Relaxed structures: TaCr2Mn

Biaxial strain was applied to TaCr2Mn in the (111) plane. Positive strain is tensile. The atoms and the rest of the lattice relaxed, so that the only stress is the imposed one.

TaCr2Mn (F-43m), relaxed in AM05 (VASP):
{"group": "F-43m", "cell": {"a": 5.838}, "sites": [["Cr", "4b", 0, 0, 0.5], ["Cr", "4d", 0.25, 0.25, 0.75], ["Mn", "4c", 0.25, 0.25, 0.25], ["Ta", "4a", 0, 0, 0]]}

TaCr2Mn (F-43m), relaxed in N12 (VASP):
{"group": "F-43m", "cell": {"a": 5.854}, "sites": [["Cr", "4b", 0, 0, 0.5], ["Cr", "4d", 0.25, 0.25, 0.75], ["Mn", "4c", 0.25, 0.25, 0.25], ["Ta", "4a", 0, 0, 0]]}

TaCr2Mn (F-43m), -1.2% biaxial strain in the (111) plane, relaxed in r2SCAN (our DFT code):
{"group": "R3m", "cell": {"a": 4.112, "c": 10.331}, "sites": [["Cr", "3a", 0, 0, 0.2487], ["Cr", "3a", 0, 0, 0.5003], ["Mn", "3a", 0, 0, 0.7509], ["Ta", "3a", 0, 0, 0]]}

TaCr2Mn (F-43m), -1.2% biaxial strain in the (111) plane, relaxed in PBEsol (our DFT code):
{"group": "R3m", "cell": {"a": 4.089, "c": 10.277}, "sites": [["Cr", "3a", 0, 0, 0.4997], ["Cr", "3a", 0, 0, 0.7512], ["Mn", "3a", 0, 0, 0.2491], ["Ta", "3a", 0, 0, 0]]}

TaCr2Mn (F-43m), -1.2% biaxial strain in the (111) plane, relaxed in HSE06 (our DFT code):
{"group": "R3m", "cell": {"a": 4.101, "c": 10.314}, "sites": [["Cr", "3a", 0, 0, 0.4993], ["Cr", "3a", 0, 0, 0.7518], ["Mn", "3a", 0, 0, 0.249], ["Ta", "3a", 0, 0, 0]]}

TaCr2Mn (F-43m), +1.2% biaxial strain in the (111) plane, relaxed in r2SCAN (our DFT code):
{"group": "R3m", "cell": {"a": 4.212, "c": 10.069}, "sites": [["Cr", "3a", 0, 0, 0.5004], ["Cr", "3a", 0, 0, 0.7487], ["Mn", "3a", 0, 0, 0.2509], ["Ta", "3a", 0, 0, 0]]}

TaCr2Mn (F-43m), +1.2% biaxial strain in the (111) plane, relaxed in PBEsol (our DFT code):
{"group": "R3m", "cell": {"a": 4.188, "c": 10.009}, "sites": [["Cr", "3a", 0, 0, 0.5003], ["Cr", "3a", 0, 0, 0.7487], ["Mn", "3a", 0, 0, 0.251], ["Ta", "3a", 0, 0, 0]]}

TaCr2Mn (F-43m), +1.2% biaxial strain in the (111) plane, relaxed in HSE06 (our DFT code):
{"group": "R3m", "cell": {"a": 4.2, "c": 10.036}, "sites": [["Cr", "3a", 0, 0, 0.5006], ["Cr", "3a", 0, 0, 0.7483], ["Mn", "3a", 0, 0, 0.2511], ["Ta", "3a", 0, 0, 0]]}

TaCr2Mn (F-43m), +2.4% biaxial strain in the (111) plane, relaxed in r2SCAN (our DFT code):
{"group": "R3m", "cell": {"a": 4.262, "c": 9.957}, "sites": [["Cr", "3a", 0, 0, 0.2527], ["Cr", "3a", 0, 0, 0.4993], ["Mn", "3a", 0, 0, 0.7481], ["Ta", "3a", 0, 0, 0]]}

TaCr2Mn (F-43m), +2.4% biaxial strain in the (111) plane, relaxed in PBEsol (our DFT code):
{"group": "R3m", "cell": {"a": 4.238, "c": 9.893}, "sites": [["Cr", "3a", 0, 0, 0.2526], ["Cr", "3a", 0, 0, 0.4994], ["Mn", "3a", 0, 0, 0.748], ["Ta", "3a", 0, 0, 0]]}

TaCr2Mn (F-43m), +2.4% biaxial strain in the (111) plane, relaxed in AM05 (VASP):
{"group": "R3m", "cell": {"a": 4.227, "c": 9.858}, "sites": [["Cr", "3a", 0, 0, 0.5008], ["Cr", "3a", 0, 0, 0.7471], ["Mn", "3a", 0, 0, 0.2521], ["Ta", "3a", 0, 0, 0]]}

TaCr2Mn (F-43m), +2.4% biaxial strain in the (111) plane, relaxed in N12 (VASP):
{"group": "R3m", "cell": {"a": 4.239, "c": 9.863}, "sites": [["Cr", "3a", 0, 0, 0.5007], ["Cr", "3a", 0, 0, 0.7473], ["Mn", "3a", 0, 0, 0.252], ["Ta", "3a", 0, 0, 0.0001]]}

TaCr2Mn (F-43m), +2.4% biaxial strain in the (111) plane, relaxed in HSE06 (our DFT code):
{"group": "R3m", "cell": {"a": 4.25, "c": 9.934}, "sites": [["Cr", "3a", 0, 0, 0.5012], ["Cr", "3a", 0, 0, 0.7468], ["Mn", "3a", 0, 0, 0.2521], ["Ta", "3a", 0, 0, 0.9999]]}

TaCr2Mn (F-43m), +2.4% biaxial strain in the (111) plane, other dimensions held, relaxed in r2SCAN (our DFT code):
{"group": "R3m", "cell": {"a": 4.262, "c": 10.195}, "sites": [["Cr", "3a", 0, 0, 0.2514], ["Cr", "3a", 0, 0, 0.4996], ["Mn", "3a", 0, 0, 0.7491], ["Ta", "3a", 0, 0, 0]]}

TaCr2Mn (F-43m), +2.4% biaxial strain in the (111) plane, other dimensions held, relaxed in PBEsol (our DFT code):
{"group": "R3m", "cell": {"a": 4.238, "c": 10.138}, "sites": [["Cr", "3a", 0, 0, 0.2513], ["Cr", "3a", 0, 0, 0.4996], ["Mn", "3a", 0, 0, 0.749], ["Ta", "3a", 0, 0, 0]]}

TaCr2Mn (F-43m), +2.4% biaxial strain in the (111) plane, other dimensions held, relaxed in HSE06 (our DFT code):
{"group": "R3m", "cell": {"a": 4.25, "c": 10.167}, "sites": [["Cr", "3a", 0, 0, 0.5008], ["Cr", "3a", 0, 0, 0.7482], ["Mn", "3a", 0, 0, 0.251], ["Ta", "3a", 0, 0, 0]]}
